Relaxed structures: Sc5SiTe4

Biaxial strain was applied to Sc5SiTe4 in the (001) plane. Positive strain is tensile. Indices refer to the conventional cell of the ordered crystal (I4/m). The atoms and the rest of the lattice relaxed, so that the only stress is the imposed one.

Sc5SiTe4 (I4/m), relaxed in PBEsol:
{"group": "I4/m", "cell": {"a": 9.094, "c": 5.7}, "sites": [["Sc", "2a", 0, 0, 0], ["Sc", "8h", 0.096, 0.7312, 0.5], ["Si", "2b", 0, 0, 0.5], ["Te", "8h", 0.0908, 0.6928, 0]]}

Sc5SiTe4 (I4/m), relaxed in HSE06:
{"group": "I4/m", "cell": {"a": 9.211, "c": 5.741}, "sites": [["Sc", "2a", 0, 0, 0], ["Sc", "8h", 0.0926, 0.7353, 0.5], ["Si", "2b", 0, 0, 0.5], ["Te", "8h", 0.0918, 0.6936, 0]]}

Sc5SiTe4 (I4/m), +1.5% biaxial strain in the (001) plane, relaxed in r2SCAN:
{"group": "I4/m", "cell": {"a": 9.385, "c": 5.742}, "sites": [["Sc", "2a", 0, 0, 0], ["Sc", "8h", 0.0906, 0.737, 0.5], ["Si", "2b", 0, 0, 0.5], ["Te", "8h", 0.0948, 0.695, 0]]}

Sc5SiTe4 (I4/m), +1.5% biaxial strain in the (001) plane, relaxed in PBEsol:
{"group": "I4/m", "cell": {"a": 9.23, "c": 5.674}, "sites": [["Sc", "2a", 0, 0, 0], ["Sc", "8h", 0.0949, 0.7338, 0.5], ["Si", "2b", 0, 0, 0.5], ["Te", "8h", 0.0917, 0.6929, 0]]}

Sc5SiTe4 (I4/m), +1.5% biaxial strain in the (001) plane, relaxed in HSE06:
{"group": "I4/m", "cell": {"a": 9.35, "c": 5.712}, "sites": [["Sc", "2a", 0, 0, 0], ["Sc", "8h", 0.091, 0.7381, 0.5], ["Si", "2b", 0, 0, 0.5], ["Te", "8h", 0.0935, 0.694, 0]]}

Sc5SiTe4 (I4/m), +3% biaxial strain in the (001) plane, relaxed in r2SCAN:
{"group": "I4/m", "cell": {"a": 9.523, "c": 5.712}, "sites": [["Sc", "2a", 0, 0, 0], ["Sc", "8h", 0.089, 0.7403, 0.5], ["Si", "2b", 0, 0, 0.5], ["Te", "8h", 0.0973, 0.6955, 0]]}

Sc5SiTe4 (I4/m), +3% biaxial strain in the (001) plane, relaxed in PBEsol:
{"group": "I4/m", "cell": {"a": 9.367, "c": 5.648}, "sites": [["Sc", "2a", 0, 0, 0], ["Sc", "8h", 0.0935, 0.7367, 0.5], ["Si", "2b", 0, 0, 0.5], ["Te", "8h", 0.0932, 0.693, 0]]}

Sc5SiTe4 (I4/m), +3% biaxial strain in the (001) plane, relaxed in HSE06:
{"group": "I4/m", "cell": {"a": 9.489, "c": 5.683}, "sites": [["Sc", "2a", 0, 0, 0], ["Sc", "8h", 0.0896, 0.7411, 0.5], ["Si", "2b", 0, 0, 0.5], ["Te", "8h", 0.0959, 0.6944, 0]]}

Sc5SiTe4 (I4/m), +4.5% biaxial strain in the (001) plane, relaxed in r2SCAN:
{"group": "I4/m", "cell": {"a": 9.662, "c": 5.683}, "sites": [["Sc", "2a", 0, 0, 0], ["Sc", "8h", 0.0877, 0.7437, 0.5], ["Si", "2b", 0, 0, 0.5], ["Te", "8h", 0.1004, 0.696, 0]]}

Sc5SiTe4 (I4/m), +4.5% biaxial strain in the (001) plane, relaxed in PBEsol:
{"group": "I4/m", "cell": {"a": 9.503, "c": 5.623}, "sites": [["Sc", "2a", 0, 0, 0], ["Sc", "8h", 0.092, 0.74, 0.5], ["Si", "2b", 0, 0, 0.5], ["Te", "8h", 0.0955, 0.6934, 0]]}

Sc5SiTe4 (I4/m), +4.5% biaxial strain in the (001) plane, relaxed in HSE06:
{"group": "I4/m", "cell": {"a": 9.627, "c": 5.654}, "sites": [["Sc", "2a", 0, 0, 0], ["Sc", "8h", 0.0882, 0.7445, 0.5], ["Si", "2b", 0, 0, 0.5], ["Te", "8h", 0.099, 0.695, 0]]}

Sc5SiTe4 (I4/m), +4.5% biaxial strain in the (001) plane, other dimensions held, relaxed in r2SCAN:
{"group": "I4/m", "cell": {"a": 9.662, "c": 5.773}, "sites": [["Sc", "2a", 0, 0, 0], ["Sc", "8h", 0.0871, 0.7429, 0.5], ["Si", "2b", 0, 0, 0.5], ["Te", "8h", 0.1004, 0.697, 0]]}

Sc5SiTe4 (I4/m), +4.5% biaxial strain in the (001) plane, other dimensions held, relaxed in PBEsol:
{"group": "I4/m", "cell": {"a": 9.503, "c": 5.7}, "sites": [["Sc", "2a", 0, 0, 0], ["Sc", "8h", 0.0911, 0.739, 0.5], ["Si", "2b", 0, 0, 0.5], ["Te", "8h", 0.0958, 0.6943, 0]]}

Sc5SiTe4 (I4/m), +4.5% biaxial strain in the (001) plane, other dimensions held, relaxed in HSE06:
{"group": "I4/m", "cell": {"a": 9.627, "c": 5.741}, "sites": [["Sc", "2a", 0, 0, 0], ["Sc", "8h", 0.0875, 0.7439, 0.5], ["Si", "2b", 0, 0, 0.5], ["Te", "8h", 0.0991, 0.6961, 0]]}
